Relaxed structures: VHf3NbC5

The outermost plane of Nb on both faces of a (010) film of VHf3NbC5 was replaced by Ti, Ta or W. The film has 40 atoms in its cell. They relaxed, at the in-plane lattice that an earlier step gave it.

A (010) film of VHf3NbC5, about 9 Å thick (on the ordered crystal's own axes), relaxed in PBEsol:
40
Lattice="15.8316 0 0 0 3.177 0 0 0 19.7399" pbc="T T F"
C 9.522 0 6.435
C 12.788 0 6.447
C 2.983 0 6.538
C 6.279 0 6.452
Hf 4.627 1.588 6.528
Hf 7.92 1.588 6.503
Hf 11.128 1.588 6.503
C 0.1 0 6.583
Nb 14.363 1.588 6.679
V 1.544 1.588 6.855
C 7.974 1.588 8.643
Nb 6.372 0 8.705
V 9.467 0 8.731
C 4.767 1.588 8.706
C 11.006 1.588 8.665
Hf 3.161 0 8.826
Hf 12.621 0 8.755
C 1.578 1.588 8.833
C 14.261 1.588 8.757
Hf 0.023 0 8.882
C 9.494 0 10.907
Hf 7.939 1.588 10.858
Hf 11.076 1.588 10.914
C 6.345 0 10.982
C 12.683 0 11.034
V 1.551 1.588 11.009
Hf 4.705 1.588 10.985
Nb 14.288 1.588 11.035
C 0.058 0 11.097
C 3.09 0 11.075
V 9.46 0 12.885
Nb 6.447 0 13.061
Hf 0.004 0 13.237
Hf 3.212 0 13.237
Hf 12.543 0 13.212
C 8.016 1.588 13.157
C 10.899 1.588 13.202
C 1.606 1.588 13.305
C 4.872 1.588 13.293
C 14.195 1.588 13.288

A (010) film of VHf3NbC5, about 9 Å thick (on the ordered crystal's own axes), relaxed in r2SCAN:
40
Lattice="15.8316 0 0 0 3.177 0 0 0 19.7399" pbc="T T F"
C 6.278 0 6.434
C 9.522 0 6.379
C 12.787 0 6.421
C 2.989 0 6.512
Hf 4.628 1.588 6.498
Hf 7.927 1.588 6.473
Hf 11.122 1.588 6.47
C 0.1 0 6.553
Nb 14.362 1.588 6.646
V 1.545 1.588 6.828
C 7.975 1.588 8.631
Nb 6.375 0 8.689
V 9.465 0 8.737
Hf 12.617 0 8.743
C 4.766 1.588 8.695
C 11.01 1.588 8.653
C 14.258 1.588 8.735
Hf 3.16 0 8.817
C 1.578 1.588 8.812
Hf 0.022 0 8.874
C 9.494 0 10.928
Hf 7.938 1.588 10.866
Hf 11.076 1.588 10.923
C 6.342 0 11.005
C 12.682 0 11.045
V 1.549 1.588 11.003
Hf 4.701 1.588 10.997
C 0.059 0 11.109
C 3.094 0 11.087
Nb 14.291 1.588 11.051
V 9.461 0 12.912
Nb 6.446 0 13.094
Hf 12.544 0 13.242
C 8.016 1.588 13.187
C 10.904 1.588 13.228
Hf 0.011 0 13.267
Hf 3.206 0 13.27
C 4.871 1.588 13.319
C 14.194 1.588 13.306
C 1.606 1.588 13.361

A (010) film of VHf3NbC5, about 9 Å thick (on the ordered crystal's own axes), with Ti for the outermost Nb, relaxed in PBEsol:
40
Lattice="15.8316 0 0 0 3.177 0 0 0 19.8722" pbc="T T F"
C 6.28 0 6.499
C 9.536 0 6.529
C 12.811 0 6.543
C 2.968 0 6.604
Hf 4.618 1.588 6.585
Hf 7.927 1.588 6.561
Hf 11.166 1.588 6.575
C 0.079 0 6.68
Ti 14.357 1.588 6.764
V 1.516 1.588 6.923
C 7.974 1.588 8.705
C 11.003 1.588 8.74
Nb 6.364 0 8.751
V 9.477 0 8.764
Hf 12.651 0 8.819
C 4.766 1.588 8.767
Hf 3.154 0 8.891
C 1.574 1.588 8.906
C 14.259 1.588 8.863
Hf 0.003 0 8.95
Hf 7.918 1.588 10.922
C 6.344 0 11.009
C 9.49 0 10.967
Hf 11.07 1.588 10.981
C 3.088 0 11.132
C 12.682 0 11.106
V 1.562 1.588 11.109
Hf 4.735 1.588 11.054
Nb 14.28 1.588 11.122
C 0.059 0 11.168
V 9.432 0 12.949
Ti 6.442 0 13.108
C 7.994 1.588 13.193
Hf 0.011 0 13.311
Hf 3.25 0 13.297
Hf 12.534 0 13.287
C 1.62 1.588 13.343
C 4.895 1.588 13.33
C 10.884 1.588 13.269
C 14.196 1.588 13.373

A (010) film of VHf3NbC5, about 9 Å thick (on the ordered crystal's own axes), with Ti for the outermost Nb, relaxed in r2SCAN:
40
Lattice="15.8316 0 0 0 3.177 0 0 0 19.8722" pbc="T T F"
C 6.278 0 6.475
C 9.536 0 6.491
C 12.811 0 6.519
Hf 7.929 1.588 6.528
Hf 11.167 1.588 6.542
C 2.972 0 6.577
Hf 4.616 1.588 6.55
C 0.078 0 6.655
Ti 14.356 1.588 6.731
V 1.514 1.588 6.895
Nb 6.364 0 8.733
C 7.974 1.588 8.689
C 11.007 1.588 8.727
V 9.478 0 8.75
Hf 12.651 0 8.806
C 4.765 1.588 8.751
C 14.258 1.588 8.849
Hf 0.001 0 8.944
Hf 3.154 0 8.882
C 1.575 1.588 8.88
Hf 7.917 1.588 10.928
C 6.342 0 11.023
C 9.491 0 10.992
Hf 11.069 1.588 10.99
C 3.091 0 11.145
C 12.681 0 11.121
V 1.562 1.588 11.122
Hf 4.736 1.588 11.066
Nb 14.28 1.588 11.139
C 0.059 0 11.183
V 9.43 0 12.977
Ti 6.44 0 13.142
C 7.994 1.588 13.217
Hf 0.013 0 13.344
Hf 3.252 0 13.33
Hf 12.532 0 13.322
C 10.888 1.588 13.295
C 1.62 1.588 13.381
C 4.895 1.588 13.353
C 14.194 1.588 13.397

A (010) film of VHf3NbC5, about 9 Å thick (on the ordered crystal's own axes), with Ta for the outermost Nb, relaxed in PBEsol:
40
Lattice="15.8316 0 0 0 3.177 0 0 0 19.8722" pbc="T T F"
C 6.28 0 6.516
C 9.528 0 6.49
C 12.805 0 6.512
C 0.08 0 6.647
C 2.979 0 6.6
Hf 4.625 1.588 6.589
Hf 7.926 1.588 6.564
Hf 11.134 1.588 6.569
Ta 14.359 1.588 6.753
V 1.538 1.588 6.919
C 7.974 1.588 8.704
C 11.007 1.588 8.733
Nb 6.374 0 8.761
V 9.471 0 8.8
Hf 12.617 0 8.831
C 4.767 1.588 8.767
C 14.26 1.588 8.824
Hf 3.157 0 8.886
C 1.578 1.588 8.899
Hf 0.026 0 8.955
Hf 7.942 1.588 10.917
C 6.345 0 11.048
C 9.494 0 10.973
Hf 4.701 1.588 11.041
Hf 11.073 1.588 10.986
C 3.091 0 11.139
C 12.683 0 11.106
V 1.556 1.588 11.072
Nb 14.29 1.588 11.111
C 0.058 0 11.169
V 9.454 0 12.953
Ta 6.443 0 13.119
C 7.996 1.588 13.225
Hf 0.01 0 13.308
Hf 3.218 0 13.303
Hf 12.541 0 13.283
C 10.895 1.588 13.273
C 1.612 1.588 13.382
C 4.889 1.588 13.36
C 14.196 1.588 13.356

A (010) film of VHf3NbC5, about 9 Å thick (on the ordered crystal's own axes), with Ta for the outermost Nb, relaxed in r2SCAN:
40
Lattice="15.8316 0 0 0 3.177 0 0 0 19.8722" pbc="T T F"
C 9.53 0 6.434
C 6.279 0 6.5
C 12.806 0 6.488
Hf 7.934 1.588 6.533
Hf 11.127 1.588 6.536
C 0.077 0 6.621
C 2.983 0 6.575
Hf 4.626 1.588 6.559
Ta 14.357 1.588 6.724
V 1.539 1.588 6.894
Nb 6.377 0 8.743
C 7.975 1.588 8.692
C 11.011 1.588 8.722
V 9.469 0 8.808
Hf 12.613 0 8.819
C 4.767 1.588 8.755
C 14.257 1.588 8.8
Hf 0.024 0 8.948
Hf 3.157 0 8.878
C 1.577 1.588 8.88
Hf 7.94 1.588 10.924
C 9.493 0 10.993
Hf 11.073 1.588 10.994
C 6.341 0 11.072
C 12.683 0 11.117
V 1.554 1.588 11.064
Hf 4.697 1.588 11.053
Nb 14.293 1.588 11.129
C 0.059 0 11.18
C 3.095 0 11.151
V 9.454 0 12.978
Ta 6.442 0 13.148
Hf 0.018 0 13.339
Hf 3.212 0 13.336
Hf 12.541 0 13.314
C 7.993 1.588 13.252
C 10.899 1.588 13.297
C 1.614 1.588 13.438
C 4.89 1.588 13.384
C 14.195 1.588 13.372

A (010) film of VHf3NbC5, about 9 Å thick (on the ordered crystal's own axes), with W for the outermost Nb, relaxed in PBEsol:
40
Lattice="15.8316 0 0 0 3.177 0 0 0 19.8722" pbc="T T F"
C 6.283 0 6.504
C 9.551 0 6.496
C 12.858 0 6.549
C 2.96 0 6.587
Hf 4.61 1.588 6.57
Hf 7.937 1.588 6.55
Hf 11.165 1.588 6.583
C 0.026 0 6.673
V 1.498 1.588 6.918
W 14.363 1.588 6.856
C 4.76 1.588 8.743
C 7.984 1.588 8.684
C 11.019 1.588 8.74
Nb 6.373 0 8.752
V 9.477 0 8.796
C 14.26 1.588 8.848
Hf 3.152 0 8.87
Hf 12.609 0 8.863
C 1.568 1.588 8.9
Hf 0.031 0 8.979
Hf 7.947 1.588 10.893
C 6.345 0 11.024
C 9.483 0 10.972
Hf 4.693 1.588 11.009
Hf 11.068 1.588 11.002
C 3.104 0 11.132
C 12.676 0 11.129
V 1.561 1.588 11.076
Nb 14.289 1.588 11.12
C 0.068 0 11.188
W 6.447 0 13.017
V 9.414 0 12.954
C 7.942 1.588 13.2
Hf 0.021 0 13.322
Hf 3.249 0 13.289
Hf 12.526 0 13.302
C 4.942 1.588 13.323
C 10.876 1.588 13.285
C 1.635 1.588 13.376
C 14.199 1.588 13.368

A (010) film of VHf3NbC5, about 9 Å thick (on the ordered crystal's own axes), with W for the outermost Nb, relaxed in r2SCAN:
40
Lattice="15.8316 0 0 0 3.177 0 0 0 19.8722" pbc="T T F"
C 9.553 0 6.444
C 6.283 0 6.485
C 12.858 0 6.528
Hf 4.612 1.588 6.541
Hf 7.943 1.588 6.519
C 0.023 0 6.646
C 2.964 0 6.563
Hf 11.158 1.588 6.552
W 14.364 1.588 6.834
V 1.499 1.588 6.893
Nb 6.377 0 8.739
C 4.758 1.588 8.732
C 7.986 1.588 8.673
C 11.023 1.588 8.728
V 9.471 0 8.803
C 14.258 1.588 8.828
Hf 3.153 0 8.86
Hf 12.604 0 8.854
C 1.567 1.588 8.882
Hf 0.031 0 8.972
Hf 7.947 1.588 10.901
C 6.342 0 11.044
C 9.483 0 10.99
Hf 4.688 1.588 11.018
Hf 11.069 1.588 11.012
C 3.108 0 11.144
C 12.674 0 11.14
V 1.555 1.588 11.07
Nb 14.292 1.588 11.134
C 0.071 0 11.199
W 6.448 0 13.038
V 9.415 0 12.979
C 7.939 1.588 13.226
Hf 3.242 0 13.321
Hf 12.528 0 13.332
C 4.942 1.588 13.344
C 10.88 1.588 13.309
Hf 0.027 0 13.353
C 1.637 1.588 13.428
C 14.199 1.588 13.387
